Relaxed structures: Sr2AgO4

A uniaxial stress strained Sr2AgO4 along [100]. Positive strain is tensile. Indices refer to the conventional cell of the ordered crystal (I4/mmm). The atoms and the rest of the lattice relaxed, so that the only stress is the imposed one.

Sr2AgO4 (I4/mmm), +0.5% uniaxial strain along [100], relaxed in PBE (VASP):
{"group": "Immm", "cell": {"a": 4.095, "b": 4.118, "c": 12.453}, "sites": [["Ag", "2a", 0, 0, 0], ["O", "2b", 0, 0.5, 0.5], ["O", "2d", 0, 0.5, 0], ["O", "4i", 0, 0, 0.1646], ["Sr", "4i", 0, 0, 0.3591]]}

Sr2AgO4 (I4/mmm), +1% uniaxial strain along [100], relaxed in PBE (VASP):
{"group": "Immm", "cell": {"a": 4.093, "b": 4.138, "c": 12.439}, "sites": [["Ag", "2a", 0, 0, 0], ["O", "2b", 0, 0.5, 0.5], ["O", "2d", 0, 0.5, 0], ["O", "4i", 0, 0, 0.1647], ["Sr", "4i", 0, 0, 0.3591]]}

Sr2AgO4 (I4/mmm), +1.5% uniaxial strain along [100], relaxed in PBE (VASP):
{"group": "Immm", "cell": {"a": 4.09, "b": 4.159, "c": 12.425}, "sites": [["Ag", "2a", 0, 0, 0], ["O", "2b", 0, 0.5, 0.5], ["O", "2d", 0, 0.5, 0], ["O", "4i", 0, 0, 0.1648], ["Sr", "4i", 0, 0, 0.3592]]}

Sr2AgO4 (I4/mmm), +1.5% uniaxial strain along [100], other dimensions held, relaxed in PBE (VASP):
{"group": "Immm", "cell": {"a": 4.097, "b": 4.159, "c": 12.467}, "sites": [["Ag", "2a", 0, 0, 0], ["O", "2b", 0, 0.5, 0.5], ["O", "2d", 0, 0.5, 0], ["O", "4i", 0, 0, 0.1646], ["Sr", "4i", 0, 0, 0.3592]]}
